Relaxed structures from a DFT study of Se on O's site in La2O3 (P-3m1)

They can include metastable forms and reference structures, such as a clean host or a free molecule. Learned potentials proposed many of the starting structures, and made any amorphous part.

A periodic cell (La24O35Se), relaxed in HSE06:
60
Lattice="7.8705 0 -6.1266 -3.9353 6.8161 -6.1266 3.9353 6.8161 6.1266" pbc="T T T"
O 5.946 5.625 -8.198
O 1.906 5.673 -8.201
O 3.967 9.149 -8.2
La 3.904 4.556 -7.595
La 5.915 7.917 -7.595
La 1.999 7.976 -7.595
O 1.967 3.411 -6.128
O 5.912 3.355 -6.103
Se -3.932 6.815 -6.128
O -0.04 6.844 -6.106
O 3.939 6.816 -6.13
O 1.971 10.221 -6.127
O 5.954 10.248 -6.111
La 4.033 2.271 -4.647
La 1.999 5.652 -4.609
La 5.919 5.718 -4.608
La -0.042 9.008 -4.646
La 3.899 9.076 -4.608
La 7.828 9.165 -4.647
La 7.886 2.376 -4.458
La -1.878 5.617 -4.458
La 5.809 12.451 -4.459
O 3.972 4.552 -3.977
O 1.963 7.919 -3.975
O 5.883 7.975 -3.976
O 0.076 4.512 -3.932
O 7.867 4.621 -3.932
O 3.875 11.311 -3.932
O 5.934 1.131 -3.845
O -1.978 7.928 -3.843
O 7.863 11.383 -3.844
O 0.015 2.247 -2.284
O 9.858 5.703 -2.284
O 1.945 12.5 -2.285
O 4.004 2.319 -2.198
O 1.997 5.655 -2.152
O 5.916 5.713 -2.152
O 0.013 9.01 -2.196
O 3.905 9.079 -2.153
O 7.801 9.12 -2.193
La 2.069 1.18 -1.67
La 9.757 8.014 -1.671
La -0.006 11.254 -1.67
La 0.052 4.464 -1.481
La 3.979 4.553 -1.52
La 7.921 4.623 -1.481
La 1.96 7.912 -1.519
La 5.877 7.982 -1.519
La 3.847 11.359 -1.48
O 1.929 3.379 -0.023
O 0.006 6.815 0
O 3.939 6.817 0.002
O 7.919 6.79 -0.02
O 1.971 10.273 -0.022
La 1.965 5.715 1.467
La 5.88 5.656 1.467
La 3.973 9.076 1.466
O 3.913 4.483 2.071
O 1.933 8.005 2.072
O 5.974 7.959 2.071

A periodic cell (La24O35Se, charge -1, net moment 1 μB), relaxed in HSE06:
60
Lattice="7.8705 0 -6.1266 -3.9353 6.8161 -6.1266 3.9353 6.8161 6.1266" pbc="T T T"
O 5.942 5.629 -8.191
O 1.901 5.664 -8.212
O 3.901 9.093 -8.164
La 3.904 4.565 -7.599
La 1.967 7.963 -7.579
La 5.93 7.974 -7.625
O 1.97 3.415 -6.127
O 5.876 3.381 -6.13
O -0.049 6.833 -6.123
O 3.91 6.798 -6.105
O 5.952 10.268 -6.115
La 7.837 9.158 -4.66
La 4.05 2.281 -4.64
La 2.001 5.659 -4.597
La 5.895 5.737 -4.631
La -0.084 9.052 -4.603
La 3.878 9.081 -4.625
La -1.881 5.593 -4.468
La 5.817 12.466 -4.469
La 7.96 2.379 -4.419
O 3.97 4.558 -3.96
O 7.798 4.645 -3.957
O 1.957 7.919 -3.975
O 5.877 7.991 -3.992
O 0.086 4.516 -3.915
O 3.89 11.312 -3.937
O 7.861 11.376 -3.852
O 5.931 1.138 -3.841
O -1.958 7.839 -3.847
O 0.023 2.266 -2.275
O 9.843 5.803 -2.28
O 1.954 12.506 -2.286
O 3.995 2.33 -2.19
O 5.927 5.724 -2.151
O 0.087 8.998 -2.169
O 3.914 9.085 -2.168
O 7.798 9.127 -2.209
O 2.008 5.651 -2.135
La 2.067 1.177 -1.657
La 9.766 8.049 -1.658
La -0.074 11.263 -1.708
La 0.047 4.484 -1.466
La 4.007 4.561 -1.502
La 7.968 4.591 -1.523
La 1.99 7.904 -1.495
La 5.882 7.984 -1.529
La 3.836 11.361 -1.486
Se 0.007 0.004 0
O 1.933 3.373 -0.013
O 5.91 3.413 0
O 0.008 6.82 0.001
O 3.974 6.845 -0.022
O 7.934 6.811 -0.002
O 2.011 10.261 0.005
La 1.955 5.668 1.498
La 5.918 5.681 1.453
La 3.98 9.078 1.472
O 3.985 4.55 2.037
O 1.941 8.013 2.065
O 5.984 7.979 2.084

A periodic cell (La24O35Se, charge -2), relaxed in HSE06:
60
Lattice="7.8705 0 -6.1266 -3.9353 6.8161 -6.1266 3.9353 6.8161 6.1266" pbc="T T T"
O 5.934 5.632 -8.188
O 1.892 5.65 -8.223
O 3.861 9.041 -8.116
La 3.902 4.569 -7.601
La 1.937 7.943 -7.563
La 5.949 8.029 -7.64
O 5.808 3.409 -6.158
O 1.974 3.419 -6.121
O -0.059 6.803 -6.144
O 3.857 6.766 -6.068
O 5.954 10.289 -6.124
La 7.844 9.15 -4.669
La 4.055 2.287 -4.625
La 2.002 5.663 -4.577
La 5.869 5.751 -4.647
La -0.117 9.097 -4.563
La 3.85 9.082 -4.636
La -1.88 5.577 -4.471
La 5.815 12.47 -4.475
La 8.011 2.374 -4.379
O 7.736 4.643 -3.982
O 1.95 7.915 -3.957
O 5.865 8.006 -4.016
O 0.092 4.519 -3.887
O 3.963 4.561 -3.929
O -1.932 7.786 -3.852
O 3.892 11.311 -3.946
O 7.861 11.369 -3.863
O 5.919 1.137 -3.827
O 0.017 2.281 -2.254
O 9.811 5.864 -2.263
O 1.959 12.514 -2.288
O 3.986 2.34 -2.166
O 5.929 5.738 -2.159
O 3.916 9.09 -2.185
O 7.788 9.132 -2.23
O 2.015 5.646 -2.1
O 0.143 9.005 -2.129
La -0.132 11.275 -1.736
La 2.063 1.181 -1.64
La 7.994 4.551 -1.551
La 9.759 8.073 -1.647
La 4.031 4.57 -1.479
La 2.012 7.899 -1.469
La 5.878 7.989 -1.538
La 3.824 11.364 -1.488
La 0.035 4.502 -1.446
O 4.023 6.884 -0.051
Se 0.004 0.008 0.005
O 1.921 3.361 0.011
O 5.912 3.421 0.003
O 0.004 6.819 0.006
O 7.937 6.849 0.03
O 2.071 10.243 0.045
La 5.942 5.708 1.448
La 1.928 5.618 1.525
La 3.976 9.082 1.486
O 4.018 4.607 2
O 1.944 8.018 2.07
O 5.986 8.001 2.107

A periodic cell (La24O35Se, charge +1, net moment 1 μB), relaxed in HSE06:
60
Lattice="7.8705 0 -6.1266 -3.9353 6.8161 -6.1266 3.9353 6.8161 6.1266" pbc="T T T"
O 5.954 5.606 -8.237
O 1.897 5.684 -8.2
O 3.973 9.173 -8.233
La 3.892 4.584 -7.6
La 5.867 7.887 -7.628
La 2.015 7.993 -7.605
O 3.965 6.826 -6.17
O 1.975 3.408 -6.122
O 5.972 3.359 -6.093
O -0.059 6.825 -6.127
O 5.94 10.214 -6.109
La 4.025 2.274 -4.652
La -0.07 8.98 -4.687
La 2.014 5.641 -4.625
La 5.95 5.733 -4.591
La 3.891 9.07 -4.6
La 7.799 9.16 -4.649
La 7.851 2.453 -4.478
La -1.869 5.541 -4.481
La 5.778 12.456 -4.447
O 4.001 4.561 -3.993
O -2.09 7.863 -3.979
O 1.949 7.913 -4.001
O 5.873 7.971 -3.952
O 5.95 1.136 -3.863
O 0.084 4.492 -3.949
O 7.939 4.674 -3.859
O 3.866 11.306 -3.912
O 7.84 11.397 -3.862
O 0.035 2.24 -2.268
O -0.047 8.945 -2.259
O 1.932 12.495 -2.262
O 4.013 2.323 -2.205
O 2.015 5.652 -2.184
O 7.788 9.146 -2.188
O 5.936 5.717 -2.136
O 9.986 5.777 -2.131
O 3.886 9.066 -2.131
La 2.096 1.177 -1.674
La 9.745 8.111 -1.653
La 0.045 11.167 -1.658
La 0.079 4.481 -1.48
La 4 4.561 -1.526
La 1.94 7.889 -1.537
La 5.87 7.985 -1.504
La 3.855 11.358 -1.465
La 7.943 4.636 -1.433
O 1.926 3.401 -0.011
O 5.929 3.418 -0.014
O 0.016 6.794 -0.003
O 3.917 6.797 0.038
O 7.915 6.802 0.007
Se 11.791 6.803 -0.016
O 1.904 10.27 -0.044
La 5.872 5.643 1.478
La 2.015 5.742 1.5
La 3.989 9.052 1.474
O 3.913 4.448 2.098
O 1.923 8.026 2.104
O 5.98 7.951 2.081

A periodic cell (La24O35Se, charge +5, net moment 1 μB), relaxed in DD-RSH-CAM:
60
Lattice="7.8705 0 -6.1266 -3.9353 6.8161 -6.1266 3.9353 6.8161 6.1266" pbc="T T T"
O 5.868 5.624 -8.557
O 2.004 5.664 -8.391
O 4.026 9.112 -8.387
La 2.097 7.953 -7.694
La 5.848 7.827 -7.499
La 3.925 4.644 -7.44
O 2.129 3.469 -6.182
O 3.989 6.8 -6.187
O 5.943 3.515 -6.074
O 7.776 6.874 -6.058
O 5.917 9.842 -6.124
O 1.989 10.176 -6.061
O 0.122 6.711 -5.94
O -2.705 7.513 -5.286
O 7.792 12.13 -5.279
La 0.174 9.075 -4.773
La -1.599 5.408 -4.73
La 7.821 8.947 -4.682
La 3.893 2.343 -4.557
La 7.752 2.591 -4.586
La 5.483 12.654 -4.605
La 2.044 5.683 -4.535
La 3.976 9.089 -4.541
La 5.984 5.736 -4.444
O 5.912 1.207 -3.985
O 2.041 7.962 -3.951
O 0.201 4.348 -3.902
O 4.016 4.599 -3.887
O 3.77 11.384 -3.86
O 5.892 7.925 -3.831
O 8.051 4.719 -3.729
O -0.157 8.821 -2.441
O 7.84 9.363 -2.359
O 4.048 2.304 -2.103
O 1.987 5.703 -2.075
O 3.936 9.109 -2.084
O -0.044 2.175 -2.032
O 5.994 5.684 -2.029
O 1.838 12.499 -1.85
La 0.002 4.51 -1.551
La 1.968 7.937 -1.583
La 9.626 8.168 -1.574
La -0.012 10.97 -1.567
La 2.118 1.284 -1.533
La 4.014 4.59 -1.513
La 5.927 8.026 -1.459
La 4.025 11.338 -1.482
La 7.903 4.523 -1.399
O 10.138 5.811 -1.153
Se 11.728 6.733 -0.078
O 1.917 3.501 0.024
O 3.957 6.807 0.127
O 7.769 6.981 0.119
O 1.906 10.075 0.124
La 2.015 5.65 1.276
La 5.761 5.717 1.603
La 3.891 8.908 1.603
O 3.868 4.495 2.216
O 1.899 7.803 2.265
O 5.92 7.955 2.261

A periodic cell (La24O35Se, charge +4), relaxed in DD-RSH-CAM:
60
Lattice="7.8705 0 -6.1266 -3.9353 6.8161 -6.1266 3.9353 6.8161 6.1266" pbc="T T T"
O 5.891 5.719 -8.374
O 4.006 9.08 -8.359
O 1.94 5.604 -8.297
La 3.907 4.581 -7.664
La 2.013 7.892 -7.702
La 5.764 7.856 -7.401
O 6.099 3.453 -6.159
O 3.895 6.808 -6.229
O 0.293 6.902 -6.243
O 5.878 10.122 -6.194
O -2.198 7.819 -4.954
La 2.028 5.722 -4.69
La -0.02 9.005 -4.713
La 3.957 2.206 -4.642
La -1.94 5.485 -4.579
La 5.998 5.658 -4.599
La 7.862 9.018 -4.571
La 7.86 2.51 -4.544
La 3.875 9.131 -4.522
La 5.712 12.353 -4.497
O 5.975 1.043 -4.154
O 0.044 4.503 -4.107
O 3.991 4.51 -4.111
O 5.86 7.933 -4.028
O 1.961 8.013 -3.996
O 7.82 11.293 -3.95
O 8.118 4.698 -3.77
O 3.713 11.406 -3.69
O -0.24 8.775 -2.396
O 4.083 2.332 -2.274
O 2.02 5.727 -2.291
O 5.937 5.661 -2.259
O 0.08 2.376 -2.234
O 7.814 9.114 -2.152
O 3.915 9.062 -2.133
La 3.976 4.593 -1.677
La 0.053 4.644 -1.616
La 1.917 7.944 -1.605
La 9.83 8.317 -1.59
La 2.134 1.476 -1.467
La 5.882 7.925 -1.549
La -0.123 10.882 -1.511
La 7.807 4.54 -1.414
La 4.033 11.273 -1.34
O 1.26 12.89 -1.008
O 10.386 6.076 -0.95
O 1.722 10.09 -0.172
O 2.069 3.623 -0.148
O 5.817 10.173 -0.09
O 6.022 3.54 -0.037
O 7.603 6.651 0.036
O 0.054 6.751 -0.005
O 3.981 6.754 0.034
La 2.064 5.709 1.271
La 5.837 5.669 1.38
La 4.041 8.992 1.541
O 2.005 7.908 2.229
O 3.886 4.508 2.314
O 5.966 7.875 2.281
Se 3.907 6.785 6.068

A periodic cell (La24O35Se, charge +3, net moment 1 μB), relaxed in DD-RSH-CAM:
60
Lattice="7.8705 0 -6.1266 -3.9353 6.8161 -6.1266 3.9353 6.8161 6.1266" pbc="T T T"
O 5.907 5.716 -8.365
O 1.91 5.662 -8.287
O 4.018 9.122 -8.336
La 2.023 7.945 -7.692
La 3.874 4.617 -7.639
La 5.822 7.9 -7.398
O 3.921 6.837 -6.189
O 0.202 6.913 -6.194
Se 7.87 0.005 -6.123
O 6.094 3.468 -6.102
O 5.882 10.039 -6.088
O -2.43 7.673 -5.083
La 0.011 9.043 -4.773
La 3.949 2.275 -4.669
La 2.001 5.693 -4.668
La -1.926 5.407 -4.555
La 7.812 9.06 -4.55
La 7.814 2.581 -4.533
La 5.975 5.695 -4.524
La 3.903 9.06 -4.527
La 5.729 12.382 -4.515
O 5.967 1.107 -4.066
O 0.066 4.486 -4.021
O 3.989 4.554 -4.036
O 1.932 7.988 -3.984
O 5.866 7.917 -3.912
O 3.827 11.312 -3.865
O 7.811 11.33 -3.906
O 8.093 4.768 -3.706
O -0.227 8.861 -2.42
O 4.037 2.315 -2.265
O 0.066 2.303 -2.226
O 2.003 5.717 -2.23
O 5.921 5.651 -2.16
O 3.876 9.072 -2.101
O 7.802 9.147 -2.112
O 1.898 12.517 -2.069
La 2.142 1.235 -1.61
La 0.061 4.571 -1.584
La 3.961 4.566 -1.602
La 1.891 7.936 -1.61
La 9.799 8.249 -1.569
La 0.06 11.045 -1.588
La 5.866 7.938 -1.466
La 3.913 11.356 -1.46
La 7.818 4.578 -1.349
O 10.349 5.998 -0.997
O 5.912 3.423 -0.017
O 1.986 3.61 -0.048
O 7.66 6.704 0.049
O 0.005 6.815 0
O 1.774 10.161 -0.041
O 5.9 10.218 0.002
O 3.946 6.792 0.062
La 2.044 5.736 1.27
La 4.001 9.013 1.51
La 5.835 5.681 1.565
O 3.842 4.497 2.214
O 1.963 7.92 2.243
O 5.961 7.963 2.16

A periodic cell (La24O35Se, charge +2), relaxed in DD-RSH-CAM:
60
Lattice="7.8705 0 -6.1266 -3.9353 6.8161 -6.1266 3.9353 6.8161 6.1266" pbc="T T T"
O 5.927 5.623 -8.297
O 1.891 5.689 -8.244
O 3.901 9.168 -8.237
La 3.872 4.621 -7.646
La 5.818 7.914 -7.648
La 1.953 7.98 -7.638
O 3.969 6.83 -6.203
O -0.035 6.877 -6.177
O 5.945 10 -6.162
O 6.04 3.391 -6.13
La 3.948 2.277 -4.663
La 1.999 5.655 -4.675
La -0.112 9.008 -4.692
La 5.989 5.718 -4.586
La 3.941 9.031 -4.614
La 7.806 9.096 -4.617
La 7.82 2.498 -4.451
La -1.894 5.554 -4.5
La 5.771 12.474 -4.487
O 3.997 4.561 -4.055
O -2.144 7.89 -4.12
O 1.941 7.948 -4.07
O 0.057 4.496 -4.015
O 3.879 11.295 -3.973
O 5.879 1.151 -3.912
O 5.897 7.928 -3.936
O 7.818 11.36 -3.92
O 8.075 4.732 -3.694
O 0.038 2.275 -2.287
O 2.008 5.672 -2.253
O -0.059 8.905 -2.311
O 3.967 2.329 -2.239
O 5.917 5.681 -2.191
O 3.898 9.054 -2.184
O 7.79 9.172 -2.17
O 1.96 12.456 -2.234
La 2.089 1.157 -1.689
La 0.068 4.513 -1.563
La 3.983 4.563 -1.608
La 1.956 7.898 -1.638
La 9.767 8.268 -1.588
La 0.136 11.068 -1.575
La 5.888 7.953 -1.5
La 3.895 11.321 -1.51
La 7.785 4.585 -1.333
O 10.41 6.023 -0.952
O 5.913 3.526 -0.092
O 1.88 10.168 -0.089
O 1.92 3.523 -0.015
O 0.032 6.722 0.007
O 3.904 6.789 0.01
O 7.716 6.803 -0.021
Se 11.758 6.816 -0.014
O 5.879 10.216 -0.014
La 1.995 5.717 1.261
La 5.83 5.639 1.517
La 3.958 9.033 1.477
O 5.936 7.942 2.105
O 3.812 4.502 2.217
O 1.932 7.908 2.212

A periodic cell (La24O35Se, charge +1, net moment 1 μB), relaxed in DD-RSH-CAM:
60
Lattice="7.8705 0 -6.1266 -3.9353 6.8161 -6.1266 3.9353 6.8161 6.1266" pbc="T T T"
O 5.948 5.605 -8.237
O 1.894 5.683 -8.209
O 3.963 9.179 -8.232
La 3.883 4.584 -7.61
La 5.854 7.886 -7.638
La 2.003 7.994 -7.611
O 3.957 6.832 -6.174
O 5.971 3.353 -6.077
O -0.05 6.838 -6.131
O 7.868 6.815 -6.127
O 5.942 10.213 -6.11
La -0.073 8.987 -4.69
La 4.021 2.277 -4.648
La 2.006 5.642 -4.62
La 5.941 5.739 -4.586
La 3.879 9.069 -4.597
La 7.789 9.153 -4.643
La 7.834 2.467 -4.466
La -1.873 5.518 -4.469
La 5.767 12.459 -4.439
O 3.992 4.566 -3.992
O -2.113 7.85 -4
O 1.94 7.911 -3.994
O 5.94 1.141 -3.862
O 0.085 4.489 -3.943
O 7.93 4.685 -3.859
O 5.861 7.973 -3.945
O 3.86 11.304 -3.919
O 7.832 11.391 -3.861
O 0.036 2.239 -2.268
O -0.062 8.949 -2.269
O 1.928 12.492 -2.268
O 4.007 2.328 -2.215
O 2.006 5.659 -2.183
O 7.786 9.143 -2.184
O 5.927 5.72 -2.132
O 9.98 5.778 -2.131
O 3.877 9.066 -2.138
La 2.101 1.175 -1.693
La 9.743 8.108 -1.658
La 0.033 11.168 -1.664
La 0.078 4.477 -1.485
La 3.989 4.562 -1.531
La 1.927 7.892 -1.544
La 5.863 7.989 -1.509
La 3.85 11.355 -1.483
La 7.943 4.646 -1.442
Se 0.004 0.003 0.001
O 1.924 3.418 -0.018
O 5.895 3.404 0
O 3.909 6.802 0.045
O 7.927 6.796 -0.003
O 5.899 10.227 -0.005
O 1.902 10.281 -0.046
La 5.863 5.639 1.483
La 2.013 5.745 1.507
La 3.982 9.048 1.482
O 3.905 4.453 2.104
O 5.974 7.949 2.075
O 1.918 8.026 2.109

A periodic cell (La24O35Se), relaxed in DD-RSH-CAM:
60
Lattice="7.8705 0 -6.1266 -3.9353 6.8161 -6.1266 3.9353 6.8161 6.1266" pbc="T T T"
O 5.946 5.625 -8.2
O 1.905 5.673 -8.202
O 3.967 9.15 -8.201
La 3.903 4.556 -7.599
La 5.916 7.916 -7.598
La 1.999 7.977 -7.598
O 1.967 3.411 -6.128
O 5.91 3.355 -6.103
Se -3.932 6.815 -6.128
O -0.039 6.846 -6.105
O 3.939 6.816 -6.131
O 1.971 10.221 -6.127
O 5.956 10.246 -6.11
La 4.034 2.271 -4.642
La 2.001 5.651 -4.604
La 5.919 5.719 -4.603
La -0.042 9.006 -4.642
La 3.897 9.075 -4.603
La 7.827 9.167 -4.642
La 7.886 2.377 -4.451
La -1.877 5.617 -4.451
La 5.807 12.451 -4.451
O 3.973 4.553 -3.975
O 1.963 7.918 -3.973
O 5.882 7.975 -3.974
O 0.077 4.513 -3.93
O 7.866 4.622 -3.93
O 3.875 11.31 -3.931
O 5.933 1.132 -3.841
O -1.977 7.928 -3.839
O 7.862 11.381 -3.84
O 0.016 2.248 -2.288
O 9.856 5.702 -2.288
O 1.946 12.499 -2.288
O 4.004 2.32 -2.2
O 1.998 5.655 -2.154
O 5.916 5.714 -2.154
O 0.014 9.01 -2.198
O 3.904 9.079 -2.155
O 7.801 9.119 -2.195
La 2.07 1.181 -1.677
La 9.756 8.015 -1.678
La -0.007 11.253 -1.677
La 0.053 4.462 -1.486
La 3.981 4.554 -1.525
La 7.922 4.625 -1.486
La 1.96 7.911 -1.524
La 5.875 7.983 -1.524
La 3.846 11.359 -1.485
O 1.927 3.381 -0.024
O 0.006 6.815 0
O 3.939 6.817 0.002
O 7.918 6.787 -0.021
O 1.974 10.273 -0.022
La 1.964 5.716 1.471
La 5.88 5.655 1.47
La 3.974 9.076 1.47
O 3.912 4.482 2.073
O 1.932 8.005 2.073
O 5.974 7.959 2.072

A periodic cell (La24O35Se, charge -1, net moment 1 μB), relaxed in DD-RSH-CAM:
60
Lattice="7.8705 0 -6.1266 -3.9353 6.8161 -6.1266 3.9353 6.8161 6.1266" pbc="T T T"
O 5.942 5.627 -8.193
O 1.899 5.664 -8.213
O 3.9 9.091 -8.163
La 3.901 4.565 -7.603
La 1.967 7.964 -7.584
La 5.932 7.974 -7.63
O 1.97 3.415 -6.127
O 5.87 3.382 -6.132
O -0.047 6.834 -6.124
O 3.909 6.797 -6.104
O 5.953 10.265 -6.115
La 7.836 9.159 -4.656
La 4.052 2.282 -4.635
La 2.003 5.658 -4.591
La 5.895 5.738 -4.625
La -0.085 9.051 -4.598
La 3.875 9.08 -4.619
La -1.879 5.592 -4.461
La 5.816 12.465 -4.462
La 7.962 2.38 -4.411
O 3.971 4.559 -3.957
O 7.796 4.645 -3.957
O 1.957 7.918 -3.972
O 5.875 7.991 -3.991
O 0.087 4.517 -3.913
O 3.89 11.311 -3.936
O 5.928 1.137 -3.836
O -1.955 7.836 -3.844
O 7.861 11.374 -3.848
O 0.023 2.268 -2.278
O 9.841 5.806 -2.282
O 1.956 12.506 -2.291
O 3.995 2.331 -2.191
O 5.927 5.726 -2.154
O 0.09 8.997 -2.169
O 3.913 9.084 -2.171
O 7.797 9.126 -2.211
O 2.01 5.651 -2.135
La 2.068 1.178 -1.664
La 9.764 8.05 -1.666
La -0.076 11.262 -1.716
La 0.048 4.483 -1.471
La 4.009 4.562 -1.507
La 7.969 4.591 -1.529
La 1.99 7.903 -1.501
La 5.88 7.985 -1.536
La 3.834 11.361 -1.491
Se 0.007 0.004 0.001
O 1.932 3.375 -0.012
O 5.91 3.413 0
O 0.008 6.82 0
O 3.976 6.847 -0.023
O 7.932 6.81 -0.001
O 2.017 10.26 0.007
La 1.953 5.669 1.503
La 5.918 5.68 1.458
La 3.982 9.079 1.476
O 3.985 4.552 2.036
O 1.941 8.015 2.067
O 5.986 7.979 2.085

A periodic cell (La24O35Se, charge -2), relaxed in DD-RSH-CAM:
60
Lattice="7.8705 0 -6.1266 -3.9353 6.8161 -6.1266 3.9353 6.8161 6.1266" pbc="T T T"
O 1.894 5.648 -8.229
O 5.939 5.631 -8.188
O 3.866 9.033 -8.108
La 3.905 4.561 -7.607
La 1.935 7.934 -7.572
La 5.96 8.037 -7.645
O 5.774 3.406 -6.17
O -0.055 6.795 -6.155
O 1.973 3.417 -6.121
O 3.846 6.751 -6.059
O 5.958 10.29 -6.14
La 7.842 9.149 -4.664
La 4.057 2.285 -4.62
La 2.009 5.661 -4.569
La 5.861 5.753 -4.64
La -0.118 9.105 -4.559
La 3.844 9.082 -4.63
La -1.872 5.571 -4.461
La 5.814 12.472 -4.466
La 8.03 2.377 -4.361
O 7.726 4.636 -3.992
O 1.95 7.915 -3.952
O 5.86 8.005 -4.022
O 3.89 11.31 -3.952
O 0.098 4.525 -3.874
O 3.966 4.56 -3.918
O -1.917 7.784 -3.85
O 7.864 11.363 -3.865
O 5.918 1.136 -3.821
O 0.015 2.286 -2.251
O 9.795 5.866 -2.266
O 1.96 12.515 -2.294
O 3.989 2.342 -2.161
O 5.928 5.737 -2.164
O 3.913 9.09 -2.196
O 7.782 9.126 -2.242
O 2.02 5.646 -2.094
O 0.152 9.013 -2.121
La -0.151 11.274 -1.755
La 9.752 8.078 -1.655
La 2.065 1.179 -1.649
La 7.994 4.544 -1.555
La 0.037 4.503 -1.452
La 4.036 4.57 -1.484
La 2.019 7.897 -1.476
La 5.87 7.989 -1.547
La 3.822 11.367 -1.494
O 4.034 6.899 -0.057
Se 0.004 0.009 0.006
O 1.918 3.361 0.027
O 5.911 3.42 0.004
O 0.004 6.821 0.005
O 7.934 6.856 0.04
O 2.104 10.245 0.056
La 1.918 5.612 1.53
La 5.944 5.716 1.456
La 3.973 9.09 1.492
O 4.013 4.616 1.991
O 1.94 8.019 2.072
O 5.984 8.004 2.114

A periodic cell (La24O35Se, charge +1, net moment 1 μB), relaxed in DD-RSH-CAM:
60
Lattice="7.8705 0 -6.1266 -3.9353 6.8161 -6.1266 3.9353 6.8161 6.1266" pbc="T T T"
O 5.938 5.621 -8.24
O 1.891 5.691 -8.195
O 3.955 9.159 -8.223
La 3.885 4.609 -7.611
La 5.872 7.903 -7.619
La 1.995 7.996 -7.604
O 3.959 6.824 -6.175
O 1.96 3.413 -6.113
O 5.989 3.351 -6.1
O -0.081 6.869 -6.131
O 5.951 10.164 -6.117
La -0.067 8.976 -4.667
La 4.012 2.268 -4.642
La 2.013 5.641 -4.629
La 5.981 5.708 -4.576
La 3.912 9.046 -4.595
La 7.793 9.164 -4.641
La 7.878 2.423 -4.471
La -1.905 5.604 -4.487
La 5.77 12.466 -4.44
O 0.056 4.529 -3.981
O 4.01 4.554 -4.003
O 1.963 7.912 -4.009
O 5.891 7.942 -3.95
O 5.935 1.144 -3.854
O -2.05 7.908 -3.924
O 3.873 11.284 -3.926
O 7.832 11.4 -3.862
O 7.988 4.669 -3.803
O 0.035 2.286 -2.295
O 1.971 12.482 -2.275
O 3.989 2.321 -2.213
O 2.022 5.645 -2.209
O -0.007 8.921 -2.244
O 7.761 9.165 -2.188
O 5.934 5.697 -2.14
O 3.904 9.053 -2.135
O 10.019 5.806 -2.031
La 2.071 1.165 -1.681
La 9.753 8.203 -1.658
La 1.96 7.872 -1.552
La 0.111 11.129 -1.646
La 0.075 4.505 -1.507
La 3.993 4.548 -1.542
La 5.884 7.968 -1.505
La 3.868 11.343 -1.475
La 7.903 4.601 -1.399
Se 11.696 6.761 -0.103
O 1.906 10.276 -0.071
O 1.916 3.435 -0.005
O 5.937 3.432 -0.031
O 0.051 6.747 0.007
O 3.893 6.776 0.042
O 7.869 6.788 0.02
La 5.876 5.643 1.481
La 2.026 5.738 1.459
La 3.978 9.079 1.469
O 3.908 4.455 2.119
O 1.92 8.018 2.111
O 5.955 7.953 2.083

A periodic cell (La24O35Se, charge +6), relaxed in HSE06:
60
Lattice="7.8705 0 -6.1266 -3.9353 6.8161 -6.1266 3.9353 6.8161 6.1266" pbc="T T T"
O 5.911 5.584 -8.552
O 2.062 5.598 -8.435
O 4.006 9.096 -8.42
La 2.115 7.87 -7.753
La 3.981 4.593 -7.464
La 5.824 7.791 -7.541
O 2.081 3.432 -6.247
O 3.977 6.785 -6.22
O 5.92 9.871 -6.169
O 5.934 3.531 -6.067
O 0.12 6.644 -6.085
O 7.802 6.878 -6.081
O 2.009 10.294 -6.019
O -2.65 7.544 -5.149
O 7.786 12.118 -5.114
La 0.183 9.14 -4.759
La -1.542 5.349 -4.736
La 7.864 8.936 -4.683
La 3.921 2.304 -4.593
La 7.72 2.627 -4.607
La 2.066 5.716 -4.563
La 5.428 12.573 -4.635
La 5.963 5.746 -4.511
La 3.954 9.134 -4.547
O 5.953 1.124 -4.112
O 3.991 4.585 -3.953
O 2.039 7.988 -3.991
O 0.254 4.311 -3.904
O 5.896 7.956 -3.905
O 8.038 4.731 -3.799
O 3.672 11.436 -3.72
O -0.203 8.786 -2.478
O 7.877 9.304 -2.352
O 4.163 2.335 -2.17
O 1.997 5.73 -2.109
O 5.981 5.707 -2.096
O 3.956 9.077 -2.122
O -0.001 2.17 -1.941
La 4.014 4.622 -1.579
La 1.959 7.972 -1.587
La 9.678 8.091 -1.56
La 2.208 1.459 -1.466
La 0.028 4.541 -1.548
La 7.882 4.524 -1.461
La 5.948 8.026 -1.522
La -0.231 10.898 -1.514
La 4.168 11.261 -1.412
O 9.978 5.755 -1.241
O 1.123 12.905 -1.102
O 2.049 3.491 -0.018
O 3.965 6.812 0.11
O 7.676 6.917 0.139
O 1.915 10.102 0.056
Se 0.07 13.522 0.073
La 2.053 5.673 1.31
La 5.784 5.71 1.377
La 3.962 8.865 1.647
O 3.914 4.527 2.276
O 1.952 7.813 2.262
O 5.963 7.895 2.354
